Relaxed structures: TaMoSSe3

Biaxial strain was applied to TaMoSSe3 in the (0001) plane. Positive strain is tensile. The atoms and the rest of the lattice relaxed, so that the only stress is the imposed one.

TaMoSSe3 (P3m1), -0.5% biaxial strain in the (0001) plane, relaxed in PBE+D3(BJ) (VASP):
{"group": "P3m1", "cell": {"a": 3.306, "c": 12.507}, "sites": [["Mo", "1a", 0, 0, 0.2473], ["S", "1a", 0, 0, 0.8813], ["Se", "1a", 0, 0, 0.6187], ["Se", "1c", "2/3", "1/3", 0.1143], ["Se", "1c", "2/3", "1/3", 0.3803], ["Ta", "1c", "2/3", "1/3", 0.7581]]}

TaMoSSe3 (P3m1), +0.5% biaxial strain in the (0001) plane, relaxed in PBE+D3(BJ) (VASP):
{"group": "P3m1", "cell": {"a": 3.339, "c": 12.47}, "sites": [["Mo", "1a", 0, 0, 0.2474], ["S", "1a", 0, 0, 0.8807], ["Se", "1a", 0, 0, 0.6192], ["Se", "1c", "2/3", "1/3", 0.1149], ["Se", "1c", "2/3", "1/3", 0.3798], ["Ta", "1c", "2/3", "1/3", 0.7581]]}

TaMoSSe3 (P3m1), +1% biaxial strain in the (0001) plane, other dimensions held, relaxed in PBE+D3(BJ) (VASP):
{"group": "P3m1", "cell": {"a": 3.356, "c": 12.487}, "sites": [["Mo", "1a", 0, 0, 0.2474], ["S", "1a", 0, 0, 0.88], ["Se", "1a", 0, 0, 0.6197], ["Se", "1c", "2/3", "1/3", 0.1155], ["Se", "1c", "2/3", "1/3", 0.3793], ["Ta", "1c", "2/3", "1/3", 0.7581]]}
